Relaxed structures: ZrSnS2Se2

In ZrSnS2Se2, one Sn atom in 4 was replaced by Al, Ga or Bi. All runs used one cell of 24 atoms, in which the atoms and the lattice relaxed.

ZrSnS2Se2 (P-1), relaxed in r2SCAN+D3(BJ):
{"group": "P-1", "cell": {"a": 3.729, "b": 6.56, "c": 12.654, "alpha": 103.76, "beta": 98.47, "gamma": 90.0}, "sites": [["S", "2i", 0.1887, 0.5106, 0.3773], ["S", "2i", 0.313, 0.9715, 0.6259], ["Se", "2i", 0.065, 0.7178, 0.13], ["Se", "2i", 0.4365, 0.7565, 0.873], ["Sn", "2i", 0.1232, 0.1151, 0.2464], ["Zr", "2i", 0.3624, 0.3603, 0.725]]}

ZrSnS2Se2 (P-1), relaxed in rVV10:
{"group": "P-1", "cell": {"a": 3.776, "b": 6.721, "c": 12.586, "alpha": 75.85, "beta": 81.38, "gamma": 90.0}, "sites": [["S", "2i", 0.1905, 0.5176, 0.6188], ["S", "2i", 0.3128, 0.9749, 0.3745], ["Se", "2i", 0.0629, 0.7092, 0.8742], ["Se", "2i", 0.4386, 0.7485, 0.1228], ["Sn", "2i", 0.12, 0.1051, 0.7599], ["Zr", "2i", 0.3599, 0.3599, 0.2802]]}

ZrSnS2Se2 (P-1), relaxed in r2SCAN+rVV10:
{"group": "P-1", "cell": {"a": 3.731, "b": 6.564, "c": 12.675, "alpha": 103.74, "beta": 98.46, "gamma": 90.0}, "sites": [["S", "2i", 0.1886, 0.5111, 0.3771], ["S", "2i", 0.3131, 0.9712, 0.6262], ["Se", "2i", 0.0649, 0.7178, 0.1298], ["Se", "2i", 0.4365, 0.7564, 0.873], ["Sn", "2i", 0.123, 0.1149, 0.246], ["Zr", "2i", 0.3626, 0.3601, 0.7252]]}

Al substituting for Sn in ZrSnS2Se2 (P-1), 1 in 4, relaxed in r2SCAN+D3(BJ):
24
Lattice="-0.0011 7.3512 0 1.6641 -3.6758 -6.2659 -10.9816 -1.8362 -6.0383" pbc="T T T"
Se -8.307 -1.837 -9.844
Se -8.425 1.839 -9.747
Zr -6.922 -3.661 -8.404
Zr -6.923 -0.012 -8.404
S -2.519 -1.838 -8.332
S -2.521 1.838 -8.33
Sn -1.241 -3.676 -7.029
S -5.971 -1.836 -6.971
Sn -1.257 0.001 -7.021
S -6.02 1.839 -6.94
Se -9.153 0.112 -6.73
Se -9.153 3.565 -6.73
Se -0.128 -1.836 -5.495
Se -0.126 1.837 -5.495
S -3.366 0.001 -5.334
Al -7.893 1.839 -5.304
S -3.356 3.675 -5.338
Sn -8.077 5.515 -5.293
S -6.869 0.056 -4.008
S -6.869 3.622 -4.008
Zr -2.422 1.838 -3.906
Zr -2.427 5.513 -3.905
Se -0.932 0 -2.547
Se -0.947 3.677 -2.537

Al substituting for Sn in ZrSnS2Se2 (P-1), 1 in 4, relaxed in rVV10:
24
Lattice="-0.002 7.4511 0 1.7152 -3.726 -6.4447 -10.8593 -1.8598 -6.0893" pbc="T T T"
Se -8.335 1.866 -9.919
Se -8.367 -1.86 -9.815
Zr -6.82 -3.672 -8.575
Zr -6.821 -0.046 -8.575
S -2.432 -1.866 -8.547
S -2.432 1.864 -8.549
Sn -1.1 -3.727 -7.213
Sn -1.109 0 -7.219
S -5.855 -1.859 -7.114
S -5.813 1.866 -7.139
Se -9.053 0.203 -6.81
Se -9.053 3.527 -6.809
Se -0.048 -1.857 -5.562
Se -0.048 1.857 -5.562
Al -7.534 1.866 -5.513
S -3.34 0 -5.422
S -3.341 3.723 -5.42
Sn -8.06 5.591 -5.347
S -6.807 0.095 -4.026
Zr -2.425 1.861 -4.002
S -6.808 3.638 -4.026
Zr -2.43 5.588 -4.005
Se -0.854 -0.001 -2.612
Se -0.866 3.726 -2.628

Al substituting for Sn in ZrSnS2Se2 (P-1), 1 in 4, relaxed in r2SCAN+rVV10:
24
Lattice="-0.0009 7.3472 0 1.663 -3.6738 -6.2737 -11.0343 -1.8356 -6.0614" pbc="T T T"
Se -8.352 -1.836 -9.866
Se -8.47 1.838 -9.77
Zr -6.96 -3.659 -8.424
Zr -6.961 -0.012 -8.424
S -2.536 -1.837 -8.345
S -2.537 1.836 -8.343
Sn -1.253 -3.674 -7.045
S -6.005 -1.836 -6.992
Sn -1.266 0.001 -7.036
S -6.053 1.838 -6.962
Se -9.195 0.112 -6.753
Se -9.195 3.563 -6.753
Se -0.14 -1.836 -5.504
Se -0.138 1.837 -5.504
S -3.384 0.001 -5.345
Al -7.936 1.838 -5.317
S -3.374 3.673 -5.349
Sn -8.119 5.511 -5.309
S -6.905 0.054 -4.024
S -6.905 3.622 -4.024
Zr -2.439 1.837 -3.917
Zr -2.443 5.511 -3.916
Se -0.941 0 -2.555
Se -0.956 3.674 -2.545

Ga substituting for Sn in ZrSnS2Se2 (P-1), 1 in 4, relaxed in r2SCAN+D3(BJ):
24
Lattice="-0.0009 7.343 -0.0001 1.7099 -3.6717 -6.3209 -11.0228 -1.8344 -6.0296" pbc="T T T"
Se -8.402 1.836 -9.784
Se -8.444 -1.836 -9.741
S -2.464 -1.833 -8.41
Zr -6.876 0.023 -8.388
S -2.452 1.835 -8.421
Zr -6.877 3.649 -8.388
S -5.805 1.836 -7.173
Sn -1.201 -3.671 -7.099
Sn -1.198 0.001 -7.1
S -5.966 -1.835 -6.965
Se -9.145 0.095 -6.755
Se -9.146 3.576 -6.755
Se -0.099 -1.834 -5.548
Se -0.105 1.837 -5.548
S -3.321 0.002 -5.384
S -3.322 3.671 -5.384
Sn -8.084 5.507 -5.263
Ga -8.315 1.836 -5.068
S -6.936 0.107 -4.012
S -6.936 3.566 -4.012
Zr -2.4 -1.834 -3.948
Zr -2.41 1.836 -3.942
Se -0.93 0.004 -2.557
Se -0.93 3.67 -2.563

Ga substituting for Sn in ZrSnS2Se2 (P-1), 1 in 4, relaxed in rVV10:
24
Lattice="-0.0012 7.4835 -0.0001 1.7888 -3.742 -6.5019 -10.7357 -1.8691 -5.987" pbc="T T T"
Se -8.212 -1.869 -9.86
Se -8.187 1.872 -9.87
S -2.276 -1.866 -8.607
S -2.261 1.865 -8.618
Zr -6.615 0.017 -8.463
Zr -6.616 3.728 -8.463
Sn -0.962 -3.742 -7.273
Sn -0.957 0 -7.271
S -5.54 1.873 -7.272
S -5.719 -1.869 -7.069
Se -8.92 0.097 -6.818
Se -8.921 3.648 -6.818
Se 0.057 -1.871 -5.595
Se 0.049 1.871 -5.595
S -3.222 0.001 -5.427
S -3.211 3.74 -5.434
Sn -7.961 5.614 -5.208
Ga -8.168 1.873 -5.051
Zr -2.321 -1.869 -4.02
S -6.758 0.107 -3.951
Zr -2.331 1.868 -4.012
S -6.759 3.639 -3.951
Se -0.782 0.003 -2.608
Se -0.785 3.739 -2.613

Ga substituting for Sn in ZrSnS2Se2 (P-1), 1 in 4, relaxed in r2SCAN+rVV10:
24
Lattice="-0.0006 7.3427 -0.0001 1.706 -3.6715 -6.3206 -11.0749 -1.8348 -6.0498" pbc="T T T"
Se -8.487 -1.835 -9.753
Se -8.447 1.836 -9.794
S -2.484 -1.834 -8.417
Zr -6.915 0.023 -8.4
S -2.473 1.834 -8.427
Zr -6.915 3.649 -8.4
S -5.845 1.836 -7.179
Sn -1.216 -3.671 -7.108
Sn -1.213 0 -7.109
S -6.001 -1.835 -6.977
Se -9.19 0.094 -6.768
Se -9.191 3.578 -6.768
Se -0.113 -1.835 -5.553
Se -0.119 1.836 -5.552
S -3.341 0.001 -5.394
S -3.342 3.671 -5.392
Sn -8.123 5.507 -5.276
Ga -8.35 1.836 -5.084
Zr -2.419 -1.835 -3.957
S -6.97 0.106 -4.025
Zr -2.428 1.835 -3.952
S -6.97 3.567 -4.025
Se -0.941 0.003 -2.565
Se -0.94 3.669 -2.571

Bi substituting for Sn in ZrSnS2Se2 (P-1), 1 in 4, relaxed in r2SCAN+D3(BJ):
24
Lattice="0 7.4965 0 1.6803 -3.7482 -6.3963 -10.955 -1.8743 -6.1266" pbc="T T T"
Se -8.324 1.873 -9.915
Se -8.35 -1.875 -9.844
Zr -6.845 -3.748 -8.522
S -2.456 -1.874 -8.486
Zr -6.845 -0.002 -8.521
S -2.454 1.875 -8.481
Sn -1.208 -3.748 -7.167
Sn -1.198 0.001 -7.175
S -5.948 -1.875 -7.092
S -5.915 1.873 -7.117
Se -9.179 -0.093 -7.004
Se -9.179 3.841 -7.004
Se -0.129 -1.873 -5.628
Se -0.128 1.873 -5.626
S -3.304 0 -5.422
Bi -8.096 1.874 -5.398
S -3.309 3.749 -5.421
Sn -8.068 5.622 -5.341
S -6.796 -0.095 -3.951
Zr -2.422 1.874 -3.987
S -6.795 3.843 -3.951
Zr -2.422 5.623 -3.986
Se -0.969 0.001 -2.617
Se -0.956 3.748 -2.618

Bi substituting for Sn in ZrSnS2Se2 (P-1), 1 in 4, relaxed in rVV10:
24
Lattice="-0.0013 7.5966 -0.0001 1.7399 -3.7985 -6.5731 -10.7446 -1.8974 -6.1398" pbc="T T T"
Se -8.168 -1.898 -10.02
Se -8.219 1.9 -10.023
S -2.32 -1.9 -8.702
S -2.317 1.9 -8.692
Zr -6.653 -3.775 -8.618
Zr -6.653 -0.02 -8.618
Sn -1.005 -3.799 -7.367
Sn -0.997 0.001 -7.374
S -5.693 1.901 -7.264
S -5.749 -1.897 -7.218
Se -9.038 -0.059 -7.109
Se -9.038 3.859 -7.109
Se -0.013 -1.895 -5.689
Se -0.01 1.896 -5.686
S -3.259 0 -5.487
S -3.262 3.798 -5.488
Bi -7.87 1.9 -5.401
Sn -8.033 5.699 -5.336
Zr -2.392 -1.898 -4.086
Zr -2.389 1.898 -4.088
S -6.659 -0.146 -3.89
S -6.659 3.948 -3.89
Se -0.845 0 -2.703
Se -0.831 3.799 -2.697

Bi substituting for Sn in ZrSnS2Se2 (P-1), 1 in 4, relaxed in r2SCAN+rVV10:
24
Lattice="0 7.5044 0 1.6826 -3.7522 -6.3974 -10.9721 -1.8762 -6.1283" pbc="T T T"
Se -8.337 1.876 -9.92
Se -8.366 -1.876 -9.844
Zr -6.857 -3.752 -8.524
S -2.459 -1.877 -8.487
Zr -6.857 -0.001 -8.524
S -2.457 1.877 -8.483
Sn -1.206 -3.752 -7.168
Sn -1.198 0 -7.176
S -5.959 -1.876 -7.093
S -5.93 1.876 -7.115
Se -9.195 -0.093 -7.009
Se -9.195 3.844 -7.009
Se -0.128 -1.874 -5.628
Se -0.127 1.875 -5.626
S -3.307 0 -5.423
Bi -8.116 1.876 -5.402
S -3.313 3.753 -5.422
Sn -8.081 5.628 -5.345
S -6.808 -0.092 -3.952
Zr -2.423 1.876 -3.987
S -6.808 3.844 -3.952
Zr -2.424 5.629 -3.986
Se -0.968 0 -2.617
Se -0.955 3.752 -2.618
